Crystal record: AlInSe3 (R3m)

This crystal was derived from YInSe3 (R3m) by replacing Y by Al.

Method
Structure relaxed by r2SCAN+D3(BJ) in the program VASP. Also run on that structure: the hybrid HSE06+D3(BJ) (VASP). Relaxed separately: rev-vdW-DF2 (VASP).

Computing times, on virtual CPUs of a shared AMD EPYC server
Method | k-points | One run
r2SCAN+D3(BJ) (VASP) | 7×7×7 | 3.1 min on 1 CPU
rev-vdW-DF2 (VASP) | 7×7×7 | 1.9 min on 1 CPU
r2SCAN+rVV10 (VASP) | 7×7×7 | 5 min on 1 CPU
HSE06+D3(BJ) (VASP) | 4×4×4 | 3.5 min on 8 CPUs
HSEsol (VASP) | 4×4×4 | 2.6 min on 8 CPUs
One run is the wall time to compute the 5-atom cell from scratch, at fixed geometry with those k-points, plus any analysis of its bands, orbitals and charges, which differs between methods.

Structure
The crystal is trigonal (R3m). Its primitive cell in extended XYZ format, in Å:
5
Lattice="-3.8538 0 0 1.9269 -3.3375 0 1.9269 1.1125 9.6264" pbc="T T T"
Se 0 -2.225 1.478
Se 1.927 -1.113 5.329
Se 0 0 8.414
Al 0 -2.225 9.622
In 0 -2.225 4.015

Al has 6 Se at 2.53 to 2.67 Å; In has 4 Se at 2.54 to 2.58 Å.

Properties
Band gap (eV): r2SCAN+D3(BJ) gives 1.67, HSE06+D3(BJ) gives 2.07, rev-vdW-DF2 gives 0.99
Formation energy (eV/atom): r2SCAN+D3(BJ) gives −0.788, rev-vdW-DF2 gives −0.645
Volume per atom (Å³): r2SCAN+D3(BJ) gives 24.76, rev-vdW-DF2 gives 25.07
Bulk modulus (GPa): r2SCAN+D3(BJ) gives 37, rev-vdW-DF2 gives 35
Harmonic-mean electron mass (m_e): r2SCAN+D3(BJ) gives 0.154, rev-vdW-DF2 gives 0.110
Harmonic-mean hole mass (m_e): r2SCAN+D3(BJ) gives 0.56, rev-vdW-DF2 gives 0.54

In r2SCAN+D3(BJ) the gap is indirect; the valence edge is mainly Se p; the conduction edge is mainly Se p, Se s and In s. Local-orbital vdW-DF in the program SIESTA disagrees on the volume per atom, giving 27.87 Å³.

Stability
At 0 K, rev-vdW-DF2 finds no imaginary vibration at the zone centre.